Relaxed structures: Mn3NiN

Biaxial strain was applied to Mn3NiN in the (001) plane. Positive strain is tensile. The atoms and the rest of the lattice relaxed, so that the only stress is the imposed one.

Mn3NiN (P-4m2), -2.4% biaxial strain in the (001) plane, spin-polarized, relaxed in PBEsol (VASP):
{"group": "P-4m2", "cell": {"a": 3.66, "c": 3.773}, "sites": [["Mn", "1b", 0.5, 0.5, 0], ["Mn", "2g", 0, 0.5, 0.4596], ["N", "1c", 0.5, 0.5, 0.5], ["Ni", "1a", 0, 0, 0]]}

Mn3NiN (P-4m2), -1.2% biaxial strain in the (001) plane, spin-polarized, relaxed in PBEsol (VASP):
{"group": "P-4m2", "cell": {"a": 3.705, "c": 3.745}, "sites": [["Mn", "1b", 0.5, 0.5, 0], ["Mn", "2g", 0, 0.5, 0.4636], ["N", "1c", 0.5, 0.5, 0.5], ["Ni", "1a", 0, 0, 0]]}

Mn3NiN (P-4m2), +1.2% biaxial strain in the (001) plane, spin-polarized, relaxed in PBEsol (VASP):
{"group": "P-4m2", "cell": {"a": 3.795, "c": 3.699}, "sites": [["Mn", "1b", 0.5, 0.5, 0], ["Mn", "2g", 0, 0.5, 0.4703], ["N", "1c", 0.5, 0.5, 0.5], ["Ni", "1a", 0, 0, 0]]}

Mn3NiN (P-4m2), +2.4% biaxial strain in the (001) plane, spin-polarized, relaxed in PBEsol (VASP):
{"group": "P-4m2", "cell": {"a": 3.84, "c": 3.678}, "sites": [["Mn", "1b", 0.5, 0.5, 0], ["Mn", "2g", 0, 0.5, 0.4727], ["N", "1c", 0.5, 0.5, 0.5], ["Ni", "1a", 0, 0, 0]]}

Mn3NiN (P-4m2), +2.4% biaxial strain in the (001) plane, other dimensions held, spin-polarized, relaxed in PBEsol (VASP):
{"group": "P-4m2", "cell": {"a": 3.84, "c": 3.721}, "sites": [["Mn", "1b", 0.5, 0.5, 0], ["Mn", "2g", 0, 0.5, 0.4707], ["N", "1c", 0.5, 0.5, 0.5], ["Ni", "1a", 0, 0, 0]]}
